Relaxed structures: TiPtGa

In TiPtGa, every Ti atom was replaced by Sc, Zr or Hf. Each began in the structure of TiPtGa, and the atoms and the lattice relaxed within its symmetry.

TiPtGa (P63/mmc), relaxed in optB86b-vdW (VASP):
{"group": "P6_3/mmc", "cell": {"a": 4.386, "c": 5.471}, "sites": [["Ga", "2d", "1/3", "2/3", 0.75], ["Pt", "2c", "1/3", "2/3", 0.25], ["Ti", "2a", 0, 0, 0]]}

TiPtGa (P63/mmc), relaxed in BEEF-vdW (VASP):
{"group": "P6_3/mmc", "cell": {"a": 4.427, "c": 5.532}, "sites": [["Ga", "2d", "1/3", "2/3", 0.75], ["Pt", "2c", "1/3", "2/3", 0.25], ["Ti", "2a", 0, 0, 0]]}

TiPtGa (P63/mmc), relaxed in r2SCAN+SOC (our DFT code):
{"group": "P6_3/mmc", "cell": {"a": 4.368, "c": 5.513}, "sites": [["Ga", "2d", "1/3", "2/3", 0.75], ["Pt", "2c", "1/3", "2/3", 0.25], ["Ti", "2a", 0, 0, 0]]}

TiPtGa (P63/mmc), relaxed in HISS+SOC (our DFT code):
{"group": "P6_3/mmc", "cell": {"a": 4.367, "c": 5.439}, "sites": [["Ga", "2d", "1/3", "2/3", 0.75], ["Pt", "2c", "1/3", "2/3", 0.25], ["Ti", "2a", 0, 0, 0]]}

TiPtGa (P63/mmc), relaxed in optB88-vdW (CP2K):
{"group": "P6_3/mmc", "cell": {"a": 4.423, "c": 5.526}, "sites": [["Ga", "2d", "1/3", "2/3", 0.75], ["Pt", "2c", "1/3", "2/3", 0.25], ["Ti", "2a", 0, 0, 0]]}

ScPtGa (P63/mmc), unstable to distortion according to a learned potential, relaxed in PBEsol (our DFT code):
{"group": "P6_3/mmc", "cell": {"a": 4.372, "c": 6.027}, "sites": [["Ga", "2d", "1/3", "2/3", 0.75], ["Pt", "2c", "1/3", "2/3", 0.25], ["Sc", "2a", 0, 0, 0]]}

ScPtGa (P63/mmc), unstable to distortion according to a learned potential, relaxed in BEEF-vdW (VASP):
{"group": "P6_3/mmc", "cell": {"a": 4.44, "c": 6.147}, "sites": [["Ga", "2d", "1/3", "2/3", 0.75], ["Pt", "2c", "1/3", "2/3", 0.25], ["Sc", "2a", 0, 0, 0]]}

ScPtGa (P63/mmc), unstable to distortion according to a learned potential, relaxed in r2SCAN+SOC (our DFT code):
{"group": "P6_3/mmc", "cell": {"a": 4.377, "c": 6.141}, "sites": [["Ga", "2d", "1/3", "2/3", 0.75], ["Pt", "2c", "1/3", "2/3", 0.25], ["Sc", "2a", 0, 0, 0]]}

ScPtGa (P63/mmc), unstable to distortion according to a learned potential, relaxed in HSE06 (our DFT code):
{"group": "P6_3/mmc", "cell": {"a": 4.392, "c": 6.138}, "sites": [["Ga", "2d", "1/3", "2/3", 0.75], ["Pt", "2c", "1/3", "2/3", 0.25], ["Sc", "2a", 0, 0, 0]]}

ScPtGa (P63/mmc), unstable to distortion according to a learned potential, relaxed in HISS+SOC (our DFT code):
{"group": "P6_3/mmc", "cell": {"a": 4.373, "c": 6.125}, "sites": [["Ga", "2d", "1/3", "2/3", 0.75], ["Pt", "2c", "1/3", "2/3", 0.25], ["Sc", "2a", 0, 0, 0]]}

ZrPtGa (P63/mmc), relaxed in BEEF-vdW (VASP):
{"group": "P6_3/mmc", "cell": {"a": 4.524, "c": 5.937}, "sites": [["Ga", "2d", "1/3", "2/3", 0.75], ["Pt", "2c", "1/3", "2/3", 0.25], ["Zr", "2a", 0, 0, 0]]}

ZrPtGa (P63/mmc), relaxed in HSE06 (our DFT code):
{"group": "P6_3/mmc", "cell": {"a": 4.459, "c": 5.962}, "sites": [["Ga", "2d", "1/3", "2/3", 0.75], ["Pt", "2c", "1/3", "2/3", 0.25], ["Zr", "2a", 0, 0, 0]]}

ZrPtGa (P63/mmc), relaxed in HISS+SOC (our DFT code):
{"group": "P6_3/mmc", "cell": {"a": 4.424, "c": 6.014}, "sites": [["Ga", "2d", "1/3", "2/3", 0.75], ["Pt", "2c", "1/3", "2/3", 0.25], ["Zr", "2a", 0, 0, 0]]}

HfPtGa (P63/mmc), unstable to distortion according to a learned potential, relaxed in PBEsol (our DFT code):
{"group": "P6_3/mmc", "cell": {"a": 4.425, "c": 5.836}, "sites": [["Ga", "2d", "1/3", "2/3", 0.75], ["Hf", "2a", 0, 0, 0], ["Pt", "2c", "1/3", "2/3", 0.25]]}

HfPtGa (P63/mmc), unstable to distortion according to a learned potential, relaxed in optB86b-vdW (VASP):
{"group": "P6_3/mmc", "cell": {"a": 4.448, "c": 5.858}, "sites": [["Ga", "2d", "1/3", "2/3", 0.75], ["Hf", "2a", 0, 0, 0], ["Pt", "2c", "1/3", "2/3", 0.25]]}

HfPtGa (P63/mmc), unstable to distortion according to a learned potential, relaxed in BEEF-vdW (VASP):
{"group": "P6_3/mmc", "cell": {"a": 4.488, "c": 5.929}, "sites": [["Ga", "2d", "1/3", "2/3", 0.75], ["Hf", "2a", 0, 0, 0], ["Pt", "2c", "1/3", "2/3", 0.25]]}

HfPtGa (P63/mmc), unstable to distortion according to a learned potential, relaxed in r2SCAN+SOC (our DFT code):
{"group": "P6_3/mmc", "cell": {"a": 4.413, "c": 5.975}, "sites": [["Ga", "2d", "1/3", "2/3", 0.75], ["Hf", "2a", 0, 0, 0], ["Pt", "2c", "1/3", "2/3", 0.25]]}

HfPtGa (P63/mmc), unstable to distortion according to a learned potential, relaxed in HSE06 (our DFT code):
{"group": "P6_3/mmc", "cell": {"a": 4.433, "c": 5.968}, "sites": [["Ga", "2d", "1/3", "2/3", 0.75], ["Hf", "2a", 0, 0, 0], ["Pt", "2c", "1/3", "2/3", 0.25]]}

HfPtGa (P63/mmc), unstable to distortion according to a learned potential, relaxed in HISS+SOC (our DFT code) (doubtful: it relaxed to a cell whose proportions differ from the given one's by over 8%):
{"group": "P6_3/mmc", "cell": {"a": 4.323, "c": 6.3}, "sites": [["Ga", "2d", "1/3", "2/3", 0.75], ["Hf", "2a", 0, 0, 0], ["Pt", "2c", "1/3", "2/3", 0.25]]}

HfPtGa (P63/mmc), unstable to distortion according to a learned potential, relaxed in optB88-vdW (CP2K):
{"group": "P6_3/mmc", "cell": {"a": 4.48, "c": 5.927}, "sites": [["Ga", "2d", "1/3", "2/3", 0.75], ["Hf", "2a", 0, 0, 0], ["Pt", "2c", "1/3", "2/3", 0.25]]}

ScPtGa (P63/mmc), held on the lattice of TiPtGa, relaxed in r2SCAN (our DFT code):
{"group": "P6_3/mmc", "cell": {"a": 4.375, "c": 5.505}, "sites": [["Ga", "2d", "1/3", "2/3", 0.75], ["Pt", "2c", "1/3", "2/3", 0.25], ["Sc", "2a", 0, 0, 0]]}

ScPtGa (P63/mmc), held on the lattice of TiPtGa, relaxed in PBEsol (our DFT code):
{"group": "P6_3/mmc", "cell": {"a": 4.361, "c": 5.44}, "sites": [["Ga", "2d", "1/3", "2/3", 0.75], ["Pt", "2c", "1/3", "2/3", 0.25], ["Sc", "2a", 0, 0, 0]]}

ScPtGa (P63/mmc), held on the lattice of TiPtGa, relaxed in BEEF-vdW (VASP):
{"group": "P6_3/mmc", "cell": {"a": 4.427, "c": 5.532}, "sites": [["Ga", "2d", "1/3", "2/3", 0.75], ["Pt", "2c", "1/3", "2/3", 0.25], ["Sc", "2a", 0, 0, 0]]}

ScPtGa (P63/mmc), held on the lattice of TiPtGa, relaxed in r2SCAN+SOC (our DFT code):
{"group": "P6_3/mmc", "cell": {"a": 4.368, "c": 5.513}, "sites": [["Ga", "2d", "1/3", "2/3", 0.75], ["Pt", "2c", "1/3", "2/3", 0.25], ["Sc", "2a", 0, 0, 0]]}

ScPtGa (P63/mmc), held on the lattice of TiPtGa, relaxed in HSE06 (our DFT code):
{"group": "P6_3/mmc", "cell": {"a": 4.392, "c": 5.44}, "sites": [["Ga", "2d", "1/3", "2/3", 0.75], ["Pt", "2c", "1/3", "2/3", 0.25], ["Sc", "2a", 0, 0, 0]]}

ScPtGa (P63/mmc), held on the lattice of TiPtGa, relaxed in HISS+SOC (our DFT code):
{"group": "P6_3/mmc", "cell": {"a": 4.367, "c": 5.44}, "sites": [["Ga", "2d", "1/3", "2/3", 0.75], ["Pt", "2c", "1/3", "2/3", 0.25], ["Sc", "2a", 0, 0, 0]]}
